Relaxed structures: La2Pt3NiAl4

One point defect at a time was put into La2Pt3NiAl4: Pt vacancy (5-fold site); Pt interstitial. The perfect cell has 30 atoms. Its lattice was held, and the atoms relaxed.

La2Pt3NiAl4 (P-4m2), relaxed in r2SCAN:
{"group": "P-4m2", "cell": {"a": 4.353, "c": 10.09}, "sites": [["Al", "1c", 0.5, 0.5, 0.5], ["Al", "1d", 0, 0, 0.5], ["Al", "2g", 0, 0.5, 0.1178], ["La", "2g", 0, 0.5, 0.7559], ["Ni", "1a", 0, 0, 0], ["Pt", "1b", 0.5, 0.5, 0], ["Pt", "2g", 0, 0.5, 0.3671]]}

La2Pt3NiAl4 (P-4m2), relaxed in PBEsol:
{"group": "P-4m2", "cell": {"a": 4.317, "c": 10.051}, "sites": [["Al", "1c", 0.5, 0.5, 0.5], ["Al", "1d", 0, 0, 0.5], ["Al", "2g", 0, 0.5, 0.1186], ["La", "2g", 0, 0.5, 0.7563], ["Ni", "1a", 0, 0, 0], ["Pt", "1b", 0.5, 0.5, 0], ["Pt", "2g", 0, 0.5, 0.3666]]}

La2Pt3NiAl4 (P-4m2), relaxed in r2SCAN+rVV10:
{"group": "P-4m2", "cell": {"a": 4.333, "c": 10.085}, "sites": [["Al", "1c", 0.5, 0.5, 0.5], ["Al", "1d", 0, 0, 0.5], ["Al", "2g", 0, 0.5, 0.118], ["La", "2g", 0, 0.5, 0.7558], ["Ni", "1a", 0, 0, 0], ["Pt", "1b", 0.5, 0.5, 0], ["Pt", "2g", 0, 0.5, 0.3666]]}

A neutral Pt vacancy (5-fold site) in La2Pt3NiAl4 (P-4m2), 30-atom cell, relaxed in r2SCAN:
29
Lattice="4.3534 4.3534 0 -4.3534 8.7068 0 0 0 10.0901" pbc="T T T"
Pt 2.205 2.213 0.017
Pt 2.149 6.494 0.017
Al -2.143 4.339 1.163
Al -2.211 8.722 1.163
Al 2.177 4.353 1.288
La -0.029 6.571 2.42
La 0.029 10.842 2.42
La 0 2.177 2.483
Pt -2.165 4.34 3.696
Pt -2.189 8.721 3.696
Pt 2.177 4.353 3.808
Al -0.032 4.403 5.004
Al 2.134 6.56 5.008
Al -4.321 8.658 5.004
Al -2.134 10.853 5.008
Al -2.177 6.53 5.052
Al 0 8.707 5.053
Pt 0.022 6.507 6.385
Pt -0.022 10.907 6.385
La 2.177 4.353 7.621
La -2.158 8.699 7.635
La 2.158 8.715 7.635
Al 0.003 6.513 8.879
Al -0.003 10.901 8.879
Al 0 2.177 9.036
Ni 4.295 4.344 10.085
Ni 0.059 4.363 10.085
Pt -2.177 6.53 10.068
Ni 0 8.707 10.06

A neutral Pt vacancy (5-fold site) in La2Pt3NiAl4 (P-4m2), 30-atom cell, relaxed in PBEsol:
29
Lattice="4.3173 4.3173 0 -4.3173 8.6346 0 0 0 10.0507" pbc="T T T"
Pt 2.147 6.472 0.001
Pt -2.147 10.798 0.001
Al -2.156 4.32 1.195
Al 2.159 4.317 1.226
Al -2.161 8.632 1.195
La 0 2.159 2.419
La 0 6.481 2.431
La 0 10.788 2.431
Pt -2.143 4.299 3.703
Pt 2.159 4.317 3.744
Pt -2.175 8.652 3.703
Al 0.011 0.034 5.023
Al 2.12 2.15 5.025
Al -0.011 4.283 5.023
Al -2.159 6.476 5.039
Al 2.197 6.485 5.025
Al 0 8.635 5.04
Pt 0.046 6.429 6.346
Pt -0.046 10.84 6.346
La 2.159 4.317 7.617
La -2.125 8.611 7.606
La 2.125 8.658 7.606
Al 0.004 6.46 8.834
Al -0.004 10.809 8.834
Al 0 2.159 8.904
Ni 0.009 4.316 10.035
Ni 4.308 4.318 10.035
Pt -2.159 6.476 10.034
Ni 0 8.635 10.022

A neutral Pt vacancy (5-fold site) in La2Pt3NiAl4 (P-4m2), 30-atom cell, relaxed in r2SCAN+rVV10:
29
Lattice="4.333 4.333 0 -4.333 8.666 0 0 0 10.0851" pbc="T T T"
Pt 2.14 6.478 0.013
Pt -2.14 10.854 0.013
Al -2.147 4.328 1.176
Al -2.186 8.671 1.176
Al 2.166 4.333 1.261
La -0.016 6.524 2.435
La 0.016 10.808 2.435
La 0 2.166 2.459
Pt -2.154 4.318 3.7
Pt -2.179 8.681 3.7
Pt 2.166 4.333 3.783
Al -0.024 4.344 5.017
Al 2.162 6.522 5.021
Al -4.309 8.655 5.017
Al -2.162 10.81 5.021
Al -2.166 6.499 5.053
Al 0 8.666 5.054
Pt 0.034 6.464 6.375
Pt -0.034 10.868 6.375
La 2.166 4.333 7.621
La -2.145 8.654 7.626
La 2.145 8.678 7.626
Al 0.002 6.485 8.868
Al -0.002 10.847 8.868
Al 0 2.166 9.008
Ni 0.035 4.343 10.078
Ni 4.298 4.322 10.078
Pt -2.166 6.499 10.062
Ni 0 8.666 10.054

A neutral Pt interstitial in La2Pt3NiAl4 (P-4m2), 30-atom cell, relaxed in r2SCAN:
31
Lattice="4.3534 4.3534 0 -4.3534 8.7068 0 0 0 10.0901" pbc="T T T"
Al -2.177 4.353 0.98
Al 2.27 4.35 1.17
Al -2.27 8.71 1.17
La 0 6.53 2.334
La -0.026 2.482 2.403
La 0.026 10.578 2.403
Ni 0 0 2.464
Pt -2.177 4.353 3.577
Pt 2.095 4.371 3.707
Pt -2.095 8.689 3.707
Al 0 0 4.918
Al 2.177 2.177 4.996
Al -0.047 4.446 5.023
Al -2.095 6.487 4.975
Al 2.095 6.573 4.975
Al 0.047 8.614 5.023
Pt -0.049 2.198 6.232
Pt 0.049 10.863 6.232
Pt 0 6.53 6.44
La 2.209 4.363 7.509
La -2.209 8.698 7.509
La -2.177 4.353 7.583
Al 0.035 2.208 8.738
Al -0.035 10.852 8.738
Al 0 6.53 8.922
Pt 0 0 9.889
Pt 2.177 2.177 9.999
Ni 0.142 4.29 10.023
Pt -2.207 6.55 9.981
Pt 2.207 6.51 9.981
Ni -0.142 8.771 10.023

A neutral Pt interstitial in La2Pt3NiAl4 (P-4m2), 30-atom cell, relaxed in PBEsol:
31
Lattice="4.3173 4.3173 0 -4.3173 8.6346 0 0 0 10.0507" pbc="T T T"
Al -2.159 4.317 0.978
Al 2.24 4.312 1.177
Al -2.24 8.639 1.177
La 0 6.476 2.318
La -0.026 2.47 2.393
La 0.026 10.482 2.393
Ni 0 0 2.455
Pt -2.159 4.317 3.547
Pt 2.072 4.336 3.689
Pt -2.072 8.616 3.689
Al 0 0 4.904
Al 2.159 2.159 4.977
Al -0.053 4.406 5.007
Al -2.078 6.431 4.952
Al 2.078 6.52 4.952
Al 0.053 8.546 5.007
Pt -0.052 2.177 6.209
Pt 0.052 10.774 6.209
Pt 0 6.476 6.426
La 2.192 4.336 7.481
La -2.192 8.616 7.481
La -2.159 4.317 7.562
Al 0.048 2.2 8.685
Al -0.048 10.752 8.685
Al 0 6.476 8.894
Pt 0 0 9.851
Pt 2.209 6.446 9.938
Pt -2.209 6.506 9.938
Pt 2.159 2.159 9.966
Ni 0.132 4.257 9.985
Ni -0.132 8.695 9.985

A neutral Pt interstitial in La2Pt3NiAl4 (P-4m2), 30-atom cell, relaxed in r2SCAN+rVV10:
31
Lattice="4.333 4.333 0 -4.333 8.666 0 0 0 10.0851" pbc="T T T"
Al -2.166 4.333 0.979
Al 2.256 4.328 1.173
Al -2.256 8.671 1.173
La 0 6.499 2.331
La -0.027 2.472 2.404
La 0.027 10.527 2.404
Ni 0 0 2.462
Pt -2.166 4.333 3.568
Pt 2.083 4.351 3.703
Pt -2.083 8.648 3.703
Al 0 0 4.915
Al 2.166 2.166 4.993
Al -0.049 4.427 5.022
Al -2.083 6.455 4.971
Al 2.083 6.544 4.971
Al 0.049 8.572 5.022
Pt -0.051 2.187 6.231
Pt 0.051 10.812 6.231
Pt 0 6.499 6.446
La 2.201 4.344 7.503
La -2.201 8.655 7.503
La -2.166 4.333 7.58
Al 0.04 2.2 8.728
Al -0.04 10.799 8.728
Al 0 6.499 8.922
Pt 0 0 9.884
Pt 2.166 2.166 9.998
Ni 0.137 4.271 10.018
Pt -2.204 6.524 9.976
Pt 2.204 6.475 9.976
Ni -0.137 8.728 10.018
